Relaxed structures: ScPd6Sn2

One point defect at a time was put into ScPd6Sn2: Sc-on-Pd antisite (13-fold site); O interstitial. The perfect cell has 27 atoms. Its lattice was held, and the atoms relaxed.

A neutral Sc-on-Pd antisite (13-fold site) in ScPd6Sn2 (P-62m), 27-atom cell, relaxed in r2SCAN:
{"group": "Amm2", "cell": {"a": 9.342, "b": 12.963, "c": 7.484}, "sites": [["Pd", "2b", 0.5, 0, 0.7048], ["Pd", "4c", 0.1758, 0, 0.6915], ["Pd", "4c", 0.3316, 0, 0.3612], ["Pd", "4d", 0, 0.183, 0.8132], ["Pd", "4e", 0.5, 0.1458, 0.1466], ["Pd", "8f", 0.1586, 0.135, 0.1542], ["Pd", "8f", 0.3348, 0.1808, 0.8215], ["Sc", "2a", 0, 0, 0.3763], ["Sc", "2a", 0, 0, 0.9614], ["Sc", "4c", 0.3356, 0, 0.9999], ["Sn", "4e", 0.5, 0.1661, 0.5006], ["Sn", "8f", 0.1738, 0.1794, 0.5072]]}

A neutral Sc-on-Pd antisite (13-fold site) in ScPd6Sn2 (P-62m), 27-atom cell, relaxed in PBEsol:
{"group": "Amm2", "cell": {"a": 9.177, "b": 12.921, "c": 7.46}, "sites": [["Pd", "2b", 0.5, 0, 0.297], ["Pd", "4c", 0.1734, 0, 0.3091], ["Pd", "4c", 0.3311, 0, 0.6394], ["Pd", "4d", 0, 0.1821, 0.1851], ["Pd", "4e", 0.5, 0.1467, 0.8528], ["Pd", "8f", 0.16, 0.137, 0.845], ["Pd", "8f", 0.3346, 0.1804, 0.1786], ["Sc", "2a", 0, 0, 0.0348], ["Sc", "2a", 0, 0, 0.6282], ["Sc", "4c", 0.3353, 0, 0.0008], ["Sn", "4e", 0.5, 0.166, 0.4998], ["Sn", "8f", 0.1728, 0.1785, 0.4929]]}

A neutral O interstitial in ScPd6Sn2 (P-62m), 27-atom cell, relaxed in r2SCAN:
{"group": "Amm2", "cell": {"a": 9.342, "b": 12.963, "c": 7.484}, "sites": [["O", "2b", 0.5, 0, 0.8539], ["Pd", "2a", 0, 0, 0.6418], ["Pd", "2b", 0.5, 0, 0.3034], ["Pd", "4c", 0.158, 0, 0.2941], ["Pd", "4c", 0.3082, 0, 0.6231], ["Pd", "4d", 0, 0.1827, 0.1828], ["Pd", "4e", 0.5, 0.1698, 0.8742], ["Pd", "8f", 0.1667, 0.1445, 0.8564], ["Pd", "8f", 0.3259, 0.1807, 0.1899], ["Sc", "2a", 0, 0, 0.9999], ["Sc", "4c", 0.3336, 0, 0.0096], ["Sn", "4e", 0.5, 0.1567, 0.5221], ["Sn", "8f", 0.1658, 0.1691, 0.5011]]}

A neutral O interstitial in ScPd6Sn2 (P-62m), 27-atom cell, relaxed in PBEsol:
{"group": "Amm2", "cell": {"a": 9.177, "b": 12.921, "c": 7.46}, "sites": [["O", "2a", 0, 0, 0.8492], ["Pd", "2a", 0, 0, 0.3036], ["Pd", "2b", 0.5, 0, 0.6432], ["Pd", "4c", 0.1906, 0, 0.6255], ["Pd", "4c", 0.3411, 0, 0.2967], ["Pd", "4d", 0, 0.1688, 0.8731], ["Pd", "4e", 0.5, 0.1819, 0.1825], ["Pd", "8f", 0.1728, 0.1803, 0.1897], ["Pd", "8f", 0.3336, 0.1456, 0.8555], ["Sc", "2b", 0.5, 0, 0.0005], ["Sc", "4c", 0.1671, 0, 0.0095], ["Sn", "4d", 0, 0.1572, 0.5215], ["Sn", "8f", 0.334, 0.1691, 0.5012]]}
